Zn5Te2SSe2 (P1)

Zn5Te2SSe2 was modelled from Zn5S3Se2 (C2; itself made from ZnS by substitution) by replacing 66.7% of the S by Te in an ordered pattern.

Method
Our DFT code relaxed the cell in PBEsol, with our DFT code's soft PAW datasets, plane waves to 420 eV, Gaussian smearing of 0.02 eV. That geometry also served for G0W0@PBEsol (VASP).

Computing times, on virtual CPUs of a shared Intel Xeon server
Method | k-points | One run
PBEsol (our DFT code) | 6×6×5 | 3 min on 4 CPUs
HSE06 (VASP) | 3×3×3 | not given
G0W0@PBEsol (VASP) | 3×3×3 | not given
evGW0@PBEsol (VASP) | 2×2×2 | not given
One run is the wall time to compute the 10-atom cell from scratch, at fixed geometry with those k-points, plus any analysis of its bands, orbitals and charges, which differs between methods.

The G0W0@PBEsol gap is rough, as its basis and k-mesh aren't fully converged. Spin-orbit coupling is left out of the properties listed below, though the crystal holds Te. The formation energy's elemental references include the S8 molecule.

Structure
The crystal is triclinic (P1). Its primitive cell in extended XYZ format, in Å:
10
Lattice="6.4231 -2.874 -0.0006 6.4234 2.8748 0 -6.4236 0.0003 6.4263" pbc="T T T"
Te 7.031 -1.434 1.919
Te 3.242 -1.428 3.249
S -0.657 -1.44 4.547
Zn 6.385 -0.022 6.286
Zn 5.159 0.239 2.634
Zn -2.491 -0.139 5.202
Zn 9.063 -0.003 1.17
Zn 1.153 -0.068 3.985
Se 1.914 1.436 5.762
Se 4.527 1.428 0.586

Stability
At 0 K, PBEsol finds no imaginary vibration at the zone centre. Its PBEsol energy of mixing from Zn5S3Se2 and Zn5Te3Se2 in the C2 structure is +12 meV/atom.

Properties
Property | Method and value
Band gap (eV) | PBEsol gives 1.26, G0W0@PBEsol gives 2.40
Formation energy (eV/atom) | PBEsol gives −0.573
Volume per atom (Å³) | PBEsol gives 23.73

In PBEsol the gap is direct; the valence edge is mainly Te p and Se p. The self-consistent evGW0@PBEsol in the program VASP gives a band gap of 2.51 eV. The machine-learned potential PET-MAD-S 1.6 disagrees on the formation energy, giving −0.768 eV/atom. The hybrid DD-RSH-CAM in our DFT code has no result, as it needs a permittivity, and no sound one was reached.